Computed properties of Cu2BiScSe4 (Amm2)

This crystal was modelled from Cu2BiInSe4 (I-42m) by replacing In by Sc, then rearranging the Sc and Bi atoms into a pattern of space group Amm2.

How was it computed?
We optimised the atoms and lattice with plane-wave PBEsol in VASP, keeping the symmetry. We then ran the hybrid HSE06 (VASP) on the result. For comparison we relaxed it with the machine-learned potential PET-OMAD-S.

Computing times, on virtual CPUs of a shared Intel Xeon server
Method | k-points | One run
PBEsol (VASP) | 6×4×4 | 2.3 min on 1 CPU
r2SCAN (VASP) | 6×4×4 | 3 min on 4 CPUs
mBEEF (VASP) | 6×4×4 | 13 min on 1 CPU
PBE0 (VASP) | 4×2×2 | 3.1 min on 6 CPUs
HSE06 (VASP) | 4×2×2 | 4 min on 6 CPUs
PET-OMAD-S | n/a | under 1 s on 1 CPU
One run is the wall time to compute the 8-atom cell from scratch, at fixed geometry with those k-points, plus any analysis of its bands, orbitals and charges, which differs between methods.

Spin-orbit coupling is left out of the properties listed below, though the crystal holds Bi. Optical values are for the mean permittivity over polarisations, from direct transitions, broadened by 0.1 eV or more, and lack excitons, local fields and phonons. They have a k-mesh of their own (10×8×8), which can leave them a few per cent off. For HSE06 they come from the transitions of PBEsol, all moved by the difference between the direct gaps, which can jump by a few tenths of an eV where that gap changes its k-point or its bands. The onset of absorption is not the band gap. In tests on known crystals, it was typically 23% too low in PBEsol and 8% too low in r2SCAN, but 9% too high with the hybrid HSE06.

Where are the atoms?
{"space_group": "Amm2 (No. 38)", "abc_angstrom": [4.101, 8.989, 10.538], "angles": [90, 90, 90], "sites": [["Cu", "4e", 0.5, 0.2257, 0.2482], ["Se", "2b", 0.5, 0, 0.6826], ["Se", "2b", 0.5, 0, 0.121], ["Se", "4d", 0, 0.1982, 0.3625], ["Sc", "2a", 0, 0, 0.5319], ["Bi", "2a", 0, 0, 0.943]]}

What is known of its stability?
At 0 K, PET-OMAD-S finds almost no stiffness against one strain.

What does the calculation predict?
Property | PBEsol | HSE06 | PET-OMAD-S
Band gap (eV) | 0.23 | 1.01 | n/a
Formation energy (eV/atom) | −0.536 | n/a | −0.546
Volume per atom (Å³) | 24.28 | n/a | 24.24
Onset of strong absorption (10 per μm), in eV | 1.13 | 1.94 | n/a
Reflectance at 589 nm (%) | 40.9 | 41.8 | n/a

PBE0 typically makes a semiconductor's gap 0.5 eV too wide. The hybrid PBE0 in the program VASP disagrees on the band gap, giving 1.64 eV.